Crystal record: TaZrS4 (P-6m2)

This crystal was derived from TaMoS4 (P-6m2; itself made from MoSe2 by substitution) by replacing Mo by Zr.

Method
GPAW relaxed the cell in PBE+D3(BJ), with GPAW's PBE PAW data sets, plane waves to 550 eV, Gaussian smearing of 0.1 eV, D3(BJ) dispersion. A copy was also relaxed with rVV10 (VASP).

Computing times, on virtual CPUs of a shared server
Method | k-points | One run
PBE+D3(BJ) (GPAW) | 13×13×3 | 1.8 min on 2 CPUs
rVV10 (VASP) | 13×13×3 | not given
One run is the wall time to compute the 6-atom cell from scratch, at fixed geometry with those k-points, plus any analysis of its bands, orbitals and charges, which differs between methods.

The density of states is a broadened average over interpolated bands, and can be 20% or more from the value at the Fermi level itself. The formation energy's elemental references include the S8 molecule.

Properties
Property | PBE+D3(BJ) | rVV10
Formation energy (eV/atom) | −1.311 | −1.286
Volume per atom (Å³) | 20.08 | 21.48
Density of states at E_F (states/eV per atom) | 0.44 | 0.46

It has no band gap in PBE+D3(BJ), and the states at the Fermi level are mainly Ta d and S p.

Structure
The crystal is hexagonal (P-6m2). Its primitive cell in POSCAR format:
TaZrS4
1.0
3.4107 0 0
-1.7053 2.9537 0
0 0 11.9607
S Zr Ta
4 1 1
Direct
0.3333 0.6667 0.6282
0.6667 0.3333 0.134
0.3333 0.6667 0.3718
0.6667 0.3333 0.866
0.3333 0.6667 0
0.6667 0.3333 0.5